Relaxed structures: GaAl4NAs4

One point defect at a time was put into GaAl4NAs4: N vacancy; Al vacancy (site 1 of 4). The perfect cell has 50 atoms. Its lattice was held, and the atoms relaxed.

A neutral N vacancy in GaAl4NAs4 (Cm), 50-atom cell, spin-polarized, relaxed in r2SCAN:
49
Lattice="4.6784 0 -8.1511 -8.031 0 -8.0625 -6.3547 9.5692 0.0443" pbc="T T T"
As -10.873 9.53 -13.955
As -4.533 3.857 -13.932
Al -4.107 1.864 -12.596
As -1.61 1.932 -12.521
Al -10.403 7.635 -12.515
As -7.903 3.858 -12.427
Al -4.203 5.742 -12.366
As -7.903 7.625 -12.427
Ga -0.744 0.044 -11.316
Ga -7.099 1.87 -11.271
Ga -6.847 5.742 -11.2
N 1.273 0.256 -10.992
N -5.082 1.658 -10.948
N -11.423 7.61 -10.894
Al -4.671 3.333 -10.078
Al -4.671 8.15 -10.078
Al -11.052 9.434 -10.072
As -2.331 3.808 -9.441
As -8.628 5.742 -9.397
As -2.331 7.675 -9.441
As -8.682 9.557 -9.372
Al 4.598 0.007 -8.113
Al -1.757 1.907 -8.069
Al -1.827 5.742 -8.081
Al -8.147 3.834 -7.996
Al -8.147 7.649 -7.996
As 0.649 1.932 -7.929
As -5.725 3.803 -7.909
As 0.599 5.742 -7.949
As -5.725 7.68 -7.909
As -12.06 9.551 -7.841
Al 1.176 0.007 -6.569
Al 1.172 3.84 -6.555
Al -5.185 5.742 -6.557
Al -5.179 1.907 -6.525
Al -11.537 7.643 -6.466
As -2.842 1.953 -5.892
As -2.862 5.742 -5.871
As -9.212 7.626 -5.781
Al -2.431 0.05 -4.49
Al -2.372 3.848 -4.452
As -6.323 5.742 -4.37
As -6.288 9.551 -4.37
Ga -5.396 3.848 -3.176
Ga -5.396 7.635 -3.176
N -3.392 3.873 -2.831
Al -3.021 2.049 -2.01
Al -2.999 5.742 -2.004
As -0.652 1.926 -1.31

A neutral N vacancy in GaAl4NAs4 (Cm), 50-atom cell, spin-polarized, relaxed in PBEsol:
49
Lattice="4.6877 0 -8.1386 -8.0036 0 -8.0253 -6.3457 9.5677 0.0567" pbc="T T T"
As -4.492 3.878 -13.857
As -10.824 9.518 -13.894
Al -4.08 1.863 -12.554
As -1.588 1.935 -12.486
As -7.851 3.875 -12.358
Al -10.348 7.631 -12.443
As -7.851 7.606 -12.358
Al -4.169 5.741 -12.245
Ga -0.715 0.046 -11.287
Ga -7.061 1.868 -11.231
Ga -6.763 5.741 -11.112
N 1.285 0.258 -10.967
N -5.061 1.656 -10.91
N -11.386 7.604 -10.833
Al -4.663 3.356 -10.08
Al -4.663 8.125 -10.08
Al -11.023 9.433 -10.038
As -2.317 3.816 -9.435
As -8.596 5.741 -9.366
As -2.318 7.665 -9.435
As -8.655 9.555 -9.34
Al 4.6 0 -8.108
Al -1.746 1.913 -8.052
Al -1.818 5.741 -8.055
As 0.667 1.936 -7.917
Al -8.133 3.835 -7.947
As -5.704 3.808 -7.9
As 0.614 5.741 -7.94
Al -8.133 7.647 -7.947
As -5.704 7.673 -7.9
As -12.024 9.546 -7.803
Al 1.183 0.002 -6.562
Al -5.162 1.912 -6.505
Al 1.185 3.845 -6.534
Al -5.171 5.741 -6.536
Al -11.506 7.636 -6.421
As -2.82 1.963 -5.869
As -2.845 5.741 -5.839
As -9.18 7.603 -5.718
Al -2.423 0.051 -4.472
Al -2.344 3.851 -4.418
As -6.312 5.741 -4.349
As -6.276 9.546 -4.347
Ga -5.37 3.852 -3.162
Ga -5.37 7.629 -3.162
N -3.382 3.877 -2.808
Al -3.019 2.049 -2.013
Al -2.998 5.741 -2.01
As -0.651 1.927 -1.315

A neutral N vacancy in GaAl4NAs4 (Cm), 50-atom cell, spin-polarized, relaxed in r2SCAN+D3(BJ)-ATM:
49
Lattice="4.6652 0 -8.1233 -8.0004 0 -8.0305 -6.3328 9.5345 0.0464" pbc="T T T"
As -4.511 3.848 -13.875
As -10.828 9.494 -13.901
Al -4.087 1.858 -12.55
As -1.601 1.926 -12.478
Al -10.357 7.607 -12.463
As -7.868 3.849 -12.376
As -7.868 7.593 -12.376
Al -4.182 5.721 -12.3
Ga -0.738 0.044 -11.275
Ga -7.071 1.863 -11.228
Ga -6.806 5.721 -11.143
N 1.271 0.253 -10.953
N -5.062 1.654 -10.907
N -11.379 7.581 -10.848
Al -4.658 3.334 -10.05
Al -4.658 8.108 -10.05
Al -11.011 9.401 -10.033
As -2.324 3.797 -9.411
As -8.595 5.721 -9.361
As -2.324 7.645 -9.411
As -8.651 9.522 -9.336
Al 4.583 0.005 -8.087
Al -1.82 5.721 -8.05
Al -1.75 1.902 -8.041
Al -8.118 3.82 -7.96
Al -8.118 7.621 -7.96
As 0.65 1.926 -7.903
As -5.703 3.792 -7.884
As 0.6 5.721 -7.924
As -5.703 7.649 -7.884
As -12.016 9.516 -7.81
Al 1.174 0.006 -6.548
Al -5.159 1.901 -6.502
Al 1.171 3.828 -6.531
Al -5.167 5.721 -6.533
Al -11.494 7.613 -6.438
As -2.828 1.948 -5.87
As -2.849 5.721 -5.847
As -9.176 7.593 -5.751
Al -2.42 0.049 -4.474
Al -2.357 3.835 -4.433
As -6.302 5.721 -4.354
As -6.266 9.516 -4.355
Ga -5.375 3.835 -3.162
Ga -5.375 7.606 -3.162
N -3.379 3.86 -2.817
Al -3.011 2.04 -2.003
Al -2.989 5.721 -1.998
As -0.651 1.919 -1.306

A neutral Al vacancy (site 1 of 4) in GaAl4NAs4 (Cm), 50-atom cell, relaxed in r2SCAN:
49
Lattice="4.6784 0 -8.1511 -8.031 0 -8.0625 -6.3547 9.5692 0.0443" pbc="T T T"
As -4.534 0.005 -13.975
As -4.545 3.88 -13.957
Al -4.101 1.936 -12.562
As -7.843 7.655 -12.607
As -1.604 1.888 -12.474
Al -4.113 5.812 -12.523
Al -10.4 7.655 -12.537
As -7.959 3.854 -12.43
Ga -7.045 5.8 -11.262
Ga -7.045 9.51 -11.262
Ga -7.058 1.939 -11.216
N 1.278 0.016 -10.925
N -5.069 1.936 -10.926
N -5.077 5.725 -10.881
N -11.441 7.655 -10.924
Al -4.698 3.835 -10.094
Al -11.036 9.525 -10.111
Al -4.735 7.655 -10.049
As -2.324 3.681 -9.386
As -8.641 6.137 -9.406
As -2.346 7.655 -9.39
As -8.641 9.173 -9.406
Al 4.576 0.056 -8.103
Al -1.779 5.685 -8.059
Al -1.792 1.66 -8.033
Al -8.147 4.082 -7.989
As 0.648 5.742 -7.978
As -5.707 -0.001 -7.933
As 0.609 1.889 -7.915
As -5.746 3.853 -7.871
As -5.922 7.655 -7.889
Al 1.153 3.839 -6.566
Al -11.328 7.655 -6.584
Al -5.202 1.902 -6.522
Al -5.217 5.793 -6.523
Al -5.217 9.518 -6.523
As -2.869 1.862 -5.85
As -2.858 5.736 -5.868
As -8.989 7.655 -5.899
Al -2.424 3.806 -4.455
As 0.081 0.03 -4.365
Al -8.791 9.498 -4.372
As -6.274 5.711 -4.321
Ga -5.403 7.655 -3.159
Ga -5.382 3.802 -3.109
N -3.392 3.806 -2.82
Al -3.022 1.906 -1.988
Al -3.005 5.786 -2.049
As -0.647 2.061 -1.28

A neutral Al vacancy (site 1 of 4) in GaAl4NAs4 (Cm), 50-atom cell, relaxed in PBEsol:
49
Lattice="4.6877 0 -8.1386 -8.0036 0 -8.0253 -6.3457 9.5677 0.0567" pbc="T T T"
As -4.506 3.887 -13.901
As -10.851 9.564 -13.863
As -7.788 7.654 -12.562
Al -4.071 1.935 -12.513
Al -4.086 5.834 -12.474
Al -10.338 7.654 -12.458
As -1.578 1.885 -12.426
As -7.924 3.856 -12.37
Ga -7.016 1.936 -11.164
Ga -7.008 5.801 -11.201
Ga -7.008 9.508 -11.201
N 1.3 0.011 -10.886
N -5.035 1.933 -10.874
N -11.401 7.654 -10.856
N -5.046 5.73 -10.829
Al -4.673 3.839 -10.08
Al -10.998 9.531 -10.08
Al -4.731 7.654 -10.013
As -2.3 3.674 -9.361
As -2.334 7.654 -9.37
As -8.599 6.179 -9.347
As -8.599 9.13 -9.347
Al 4.581 0.057 -8.087
Al -1.777 1.643 -8.013
Al -8.123 4.097 -7.956
Al -1.765 5.684 -8.031
As 0.667 5.743 -7.967
As 0.63 1.882 -7.906
As -6.03 7.654 -7.894
As -12.024 9.565 -7.854
As -5.716 3.859 -7.85
Al -11.265 7.654 -6.552
Al -5.186 1.903 -6.493
Al 1.16 3.838 -6.549
Al -5.212 5.821 -6.511
Al -5.212 9.487 -6.511
As -8.9 7.654 -5.921
As -2.848 1.853 -5.819
As -2.848 5.744 -5.838
As 0.085 0.031 -4.354
Al -2.413 3.806 -4.431
As -6.261 5.71 -4.298
Al -8.774 9.475 -4.335
Ga -5.358 3.805 -3.082
Ga -5.378 7.654 -3.139
N -3.377 3.807 -2.792
Al -2.994 5.777 -2.055
Al -3.015 1.902 -1.998
As -0.642 2.067 -1.279

A neutral Al vacancy (site 1 of 4) in GaAl4NAs4 (Cm), 50-atom cell, relaxed in r2SCAN+D3(BJ)-ATM:
49
Lattice="4.6652 0 -8.1233 -8.0004 0 -8.0305 -6.3328 9.5345 0.0464" pbc="T T T"
As -4.513 0.005 -13.922
As -4.525 3.867 -13.903
As -7.808 7.628 -12.567
Al -4.079 1.929 -12.515
Al -4.092 5.796 -12.477
Al -10.354 7.628 -12.487
As -1.593 1.879 -12.426
As -7.926 3.841 -12.379
Ga -7.03 1.932 -11.168
Ga -7.018 5.783 -11.217
Ga -7.018 9.472 -11.217
N 1.279 0.011 -10.883
N -5.044 1.926 -10.881
N -11.398 7.628 -10.879
N -5.054 5.709 -10.837
Al -4.678 3.823 -10.059
Al -10.996 9.493 -10.075
Al -4.719 7.628 -10.01
As -8.609 6.137 -9.366
As -2.338 7.628 -9.354
As -8.609 9.118 -9.366
As -2.314 3.66 -9.349
Al 4.562 0.059 -8.075
Al -1.785 1.641 -8.003
Al -8.118 4.079 -7.956
Al -1.771 5.662 -8.029
As 0.649 5.721 -7.953
As -5.683 0 -7.907
As 0.609 1.88 -7.89
As -5.913 7.628 -7.86
As -5.724 3.84 -7.843
Al -11.278 7.628 -6.563
Al -5.184 1.896 -6.497
Al 1.149 3.825 -6.543
Al -5.198 5.774 -6.497
Al -5.198 9.481 -6.497
As -8.942 7.628 -5.89
As -2.857 1.853 -5.826
As -2.846 5.716 -5.845
Al -2.411 3.792 -4.438
Al -8.758 9.459 -4.354
As 0.082 0.032 -4.348
As -6.251 5.689 -4.302
Ga -5.362 3.788 -3.091
Ga -5.385 7.628 -3.143
N -3.377 3.795 -2.804
Al -3.011 1.898 -1.982
Al -2.995 5.763 -2.045
As -0.646 2.061 -1.272
